Relaxed structures: SnSc4Te7

In SnSc4Te7, every Te atom was replaced by S or Se. Each began in the structure of SnSc4Te7, and the atoms and the lattice relaxed within its symmetry.

SnSc4Te7 (P-3m1), relaxed in LDA (GPAW):
{"group": "P-3m1", "cell": {"a": 4.075, "c": 23.384}, "sites": [["Sc", "2d", "1/3", "2/3", 0.1626], ["Sc", "2d", "1/3", "2/3", 0.4218], ["Sn", "1a", 0, 0, 0], ["Te", "1b", 0, 0, 0.5], ["Te", "2c", 0, 0, 0.2269], ["Te", "2d", "1/3", "2/3", 0.6429], ["Te", "2d", "1/3", "2/3", 0.9159]]}

SnSc4S7 (P-3m1), relaxed in rVV10 (our DFT code):
{"group": "P-3m1", "cell": {"a": 3.798, "c": 21.394}, "sites": [["S", "1b", 0, 0, 0.5], ["S", "2c", 0, 0, 0.2233], ["S", "2d", "1/3", "2/3", 0.6355], ["S", "2d", "1/3", "2/3", 0.9116], ["Sc", "2d", "1/3", "2/3", 0.1676], ["Sc", "2d", "1/3", "2/3", 0.4204], ["Sn", "1a", 0, 0, 0]]}

SnSc4S7 (P-3m1), relaxed in vdW-DF2 (VASP):
{"group": "P-3m1", "cell": {"a": 3.867, "c": 21.961}, "sites": [["S", "1b", 0, 0, 0.5], ["S", "2c", 0, 0, 0.2201], ["S", "2d", "1/3", "2/3", 0.633], ["S", "2d", "1/3", "2/3", 0.9119], ["Sc", "2d", "1/3", "2/3", 0.1664], ["Sc", "2d", "1/3", "2/3", 0.4209], ["Sn", "1a", 0, 0, 0]]}

SnSc4S7 (P-3m1), relaxed in LDA (CP2K):
{"group": "P-3m1", "cell": {"a": 3.681, "c": 20.797}, "sites": [["S", "1b", 0, 0, 0.5], ["S", "2c", 0, 0, 0.2251], ["S", "2d", "1/3", "2/3", 0.637], ["S", "2d", "1/3", "2/3", 0.9116], ["Sc", "2d", "1/3", "2/3", 0.1672], ["Sc", "2d", "1/3", "2/3", 0.4212], ["Sn", "1a", 0, 0, 0]]}

SnSc4Se7 (P-3m1), relaxed in rVV10 (our DFT code):
{"group": "P-3m1", "cell": {"a": 3.955, "c": 22.486}, "sites": [["Sc", "2d", "1/3", "2/3", 0.1659], ["Sc", "2d", "1/3", "2/3", 0.4206], ["Se", "1b", 0, 0, 0.5], ["Se", "2c", 0, 0, 0.2245], ["Se", "2d", "1/3", "2/3", 0.6382], ["Se", "2d", "1/3", "2/3", 0.913], ["Sn", "1a", 0, 0, 0]]}

SnSc4Se7 (P-3m1), relaxed in vdW-DF2 (VASP):
{"group": "P-3m1", "cell": {"a": 4.043, "c": 23.179}, "sites": [["Sc", "2d", "1/3", "2/3", 0.1645], ["Sc", "2d", "1/3", "2/3", 0.4212], ["Se", "1b", 0, 0, 0.5], ["Se", "2c", 0, 0, 0.2207], ["Se", "2d", "1/3", "2/3", 0.6351], ["Se", "2d", "1/3", "2/3", 0.9134], ["Sn", "1a", 0, 0, 0]]}

SnSc4Se7 (P-3m1), relaxed in LDA (GPAW):
{"group": "P-3m1", "cell": {"a": 3.827, "c": 21.808}, "sites": [["Sc", "2d", "1/3", "2/3", 0.1654], ["Sc", "2d", "1/3", "2/3", 0.4213], ["Se", "1b", 0, 0, 0.5], ["Se", "2c", 0, 0, 0.2256], ["Se", "2d", "1/3", "2/3", 0.6392], ["Se", "2d", "1/3", "2/3", 0.9135], ["Sn", "1a", 0, 0, 0]]}
